Relaxed structures: Pt2Cu5

Films of Pt2Cu5 with (001) faces were cut to different thicknesses. Each has the bulk's composition, and bare surfaces. Indices refer to the conventional cell of the ordered crystal (C2/c). On the hexagonal axes of the simpler crystal in which Cu and Pt aren't told apart, (001) is of the type {11-23}. The in-plane lattice was held at the bulk's, and all atoms relaxed.

Pt2Cu5 (C2/c), relaxed in PBEsol:
{"group": "C2/c", "cell": {"a": 11.611, "b": 4.44, "c": 6.807, "beta": 92.95}, "sites": [["Cu", "4e", 0, 0.3238, 0.75], ["Cu", "8f", 0.1478, 0.327, 0.4629], ["Cu", "8f", 0.2142, 0.1706, 0.8169], ["Pt", "8f", 0.0759, 0.18, 0.105]]}

The (001) surface of Pt2Cu5 (C2/c), 6.8 Å film, relaxed in r2SCAN:
14
Lattice="6.2472 0.0025 0 -1.5924 4.1641 0 0 0 19.2946" pbc="T T F"
Cu 3.645 2.114 6.646
Pt -0.469 3.689 7.005
Cu 1.994 3.947 7.517
Cu 5.674 1.293 7.88
Cu 1.95 1.554 8.387
Pt 3.975 3.069 8.916
Cu 0.385 3.338 9.403
Cu 3.941 0.703 9.892
Pt 0.351 0.972 10.378
Cu 2.376 2.487 10.908
Cu 4.899 2.75 11.414
Cu 2.331 0.094 11.778
Pt 4.794 0.352 12.289
Cu 0.681 1.927 12.648

The (001) surface of Pt2Cu5 (C2/c), 6.8 Å film, relaxed in PBEsol:
14
Lattice="6.2157 0.0001 0 -1.586 4.1474 0 0 0 19.2946" pbc="T T F"
Cu 3.625 2.116 6.656
Pt -0.472 3.675 7.024
Cu 1.987 3.935 7.523
Cu 5.642 1.285 7.889
Cu 1.937 1.554 8.389
Pt 3.959 3.055 8.926
Cu 0.384 3.326 9.406
Cu 3.919 0.697 9.889
Pt 0.344 0.968 10.368
Cu 2.366 2.468 10.906
Cu 4.876 2.737 11.405
Cu 2.316 0.087 11.771
Pt 4.775 0.348 12.271
Cu 0.678 1.907 12.638

The (001) surface of Pt2Cu5 (C2/c), 10.2 Å film, relaxed in r2SCAN:
21
Lattice="6.2472 0.0025 0 -1.5924 4.1641 0 0 0 22.6939" pbc="T T F"
Cu 3.643 2.146 6.634
Pt -0.467 3.698 7.017
Cu 1.997 3.977 7.502
Cu 5.661 1.298 7.873
Cu 1.939 1.585 8.361
Pt 3.964 3.07 8.917
Cu 0.392 3.366 9.406
Cu 3.938 0.706 9.903
Pt 0.345 0.997 10.352
Cu 2.354 2.5 10.89
Cu 4.92 2.734 11.347
Cu 2.333 0.105 11.803
Pt 4.832 0.326 12.342
Cu 0.758 1.877 12.791
Cu 3.216 2.059 13.288
Pt -0.839 3.62 13.777
Cu 1.66 3.865 14.333
Cu 5.326 1.17 14.821
Cu 1.613 1.444 15.192
Pt 3.634 2.88 15.677
Cu 0.017 3.145 16.06

The (001) surface of Pt2Cu5 (C2/c), 10.2 Å film, relaxed in PBEsol:
21
Lattice="6.2157 0.0001 0 -1.586 4.1474 0 0 0 22.6939" pbc="T T F"
Cu 3.621 2.142 6.65
Pt -0.469 3.684 7.041
Cu 1.989 3.962 7.52
Cu 5.631 1.29 7.889
Cu 1.928 1.581 8.376
Pt 3.95 3.055 8.93
Cu 0.392 3.352 9.418
Cu 3.92 0.701 9.911
Pt 0.337 0.987 10.354
Cu 2.342 2.486 10.892
Cu 4.895 2.718 11.347
Cu 2.322 0.101 11.802
Pt 4.815 0.323 12.34
Cu 0.752 1.866 12.783
Cu 3.197 2.047 13.276
Pt -0.842 3.599 13.764
Cu 1.648 3.851 14.317
Cu 5.3 1.163 14.805
Cu 1.601 1.436 15.174
Pt 3.616 2.869 15.653
Cu 0.013 3.139 16.044

The (001) surface of Pt2Cu5 (C2/c), 13.6 Å film, relaxed in r2SCAN:
28
Lattice="6.2472 0.0025 0 -1.5924 4.1641 0 0 0 26.0933" pbc="T T F"
Cu 3.651 2.128 6.625
Pt -0.466 3.687 7.002
Cu 2 3.958 7.49
Cu 5.669 1.288 7.862
Cu 1.948 1.567 8.353
Pt 3.97 3.062 8.908
Cu 0.395 3.353 9.393
Cu 3.943 0.694 9.892
Pt 0.351 0.985 10.347
Cu 2.362 2.485 10.876
Cu 4.926 2.717 11.339
Cu 2.339 0.087 11.792
Pt 4.834 0.315 12.331
Cu 0.776 1.864 12.79
Cu 3.222 2.051 13.303
Pt -0.837 3.601 13.762
Cu 1.658 3.828 14.301
Cu 5.318 1.201 14.754
Cu 1.635 1.43 15.217
Pt 3.646 2.93 15.746
Cu 0.054 3.221 16.201
Cu 3.602 0.563 16.7
Pt 0.027 0.853 17.185
Cu 2.049 2.348 17.741
Cu 4.576 2.63 18.231
Cu 0.404 4.122 18.603
Pt 4.463 0.228 19.091
Cu 0.346 1.787 19.468

The (001) surface of Pt2Cu5 (C2/c), 13.6 Å film, relaxed in PBEsol:
28
Lattice="6.2157 0.0001 0 -1.586 4.1474 0 0 0 26.0933" pbc="T T F"
Cu 3.629 2.124 6.652
Pt -0.47 3.674 7.036
Cu 1.991 3.943 7.516
Cu 5.638 1.282 7.89
Cu 1.936 1.564 8.377
Pt 3.954 3.049 8.932
Cu 0.394 3.337 9.414
Cu 3.924 0.69 9.908
Pt 0.345 0.977 10.359
Cu 2.35 2.473 10.888
Cu 4.902 2.702 11.349
Cu 2.327 0.086 11.801
Pt 4.816 0.311 12.334
Cu 0.769 1.857 12.792
Cu 3.207 2.04 13.301
Pt -0.841 3.586 13.759
Cu 1.648 3.811 14.293
Cu 5.289 1.195 14.745
Cu 1.626 1.425 15.205
Pt 3.63 2.921 15.734
Cu 0.052 3.207 16.186
Cu 3.581 0.56 16.679
Pt 0.021 0.849 17.162
Cu 2.039 2.333 17.716
Cu 4.553 2.616 18.203
Cu 0.398 4.102 18.577
Pt 4.445 0.224 19.057
Cu 0.346 1.773 19.441

The (001) surface of Pt2Cu5 (C2/c), 17.0 Å film, relaxed in r2SCAN:
35
Lattice="6.2472 0.0025 0 -1.5924 4.1641 0 0 0 29.4926" pbc="T T F"
Cu 3.653 2.137 6.615
Pt -0.465 3.698 6.996
Cu 2.002 3.968 7.482
Cu 5.669 1.298 7.854
Cu 1.95 1.579 8.345
Pt 3.971 3.072 8.898
Cu 0.397 3.363 9.385
Cu 3.944 0.704 9.883
Pt 0.35 0.995 10.338
Cu 2.361 2.495 10.867
Cu 4.925 2.727 11.331
Cu 2.337 0.097 11.784
Pt 4.835 0.323 12.323
Cu 0.773 1.87 12.78
Cu 3.22 2.061 13.293
Pt -0.837 3.606 13.757
Cu 1.656 3.841 14.291
Cu 5.315 1.208 14.746
Cu 1.629 1.444 15.202
Pt 3.642 2.932 15.736
Cu 0.059 3.238 16.2
Cu 3.601 0.565 16.713
Pt 0.017 0.867 17.17
Cu 2.027 2.365 17.709
Cu 4.592 2.599 18.161
Cu 0.41 4.135 18.626
Pt 4.501 0.196 19.155
Cu 0.426 1.745 19.61
Cu 2.886 1.928 20.107
Pt -1.175 3.491 20.594
Cu 1.327 3.727 21.148
Cu 4.991 1.039 21.638
Cu 1.286 1.308 22.011
Pt 3.304 2.753 22.497
Cu -0.313 3.007 22.878

The (001) surface of Pt2Cu5 (C2/c), 17.0 Å film, relaxed in PBEsol:
35
Lattice="6.2157 0.0001 0 -1.586 4.1474 0 0 0 29.4926" pbc="T T F"
Cu 3.633 2.135 6.652
Pt -0.466 3.686 7.04
Cu 1.995 3.955 7.518
Cu 5.641 1.293 7.892
Cu 1.94 1.577 8.379
Pt 3.958 3.059 8.932
Cu 0.399 3.348 9.417
Cu 3.927 0.7 9.908
Pt 0.346 0.987 10.359
Cu 2.351 2.482 10.889
Cu 4.904 2.713 11.35
Cu 2.328 0.095 11.802
Pt 4.819 0.32 12.336
Cu 0.769 1.862 12.791
Cu 3.206 2.049 13.299
Pt -0.839 3.59 13.762
Cu 1.647 3.823 14.292
Cu 5.288 1.201 14.746
Cu 1.62 1.436 15.2
Pt 3.627 2.921 15.73
Cu 0.057 3.222 16.193
Cu 3.582 0.561 16.701
Pt 0.009 0.857 17.157
Cu 2.014 2.352 17.691
Cu 4.565 2.583 18.143
Cu 0.405 4.115 18.604
Pt 4.482 0.191 19.134
Cu 0.42 1.736 19.584
Cu 2.867 1.915 20.076
Pt -1.177 3.472 20.561
Cu 1.315 3.714 21.114
Cu 4.963 1.034 21.601
Cu 1.273 1.302 21.974
Pt 3.286 2.744 22.452
Cu -0.319 3 22.84
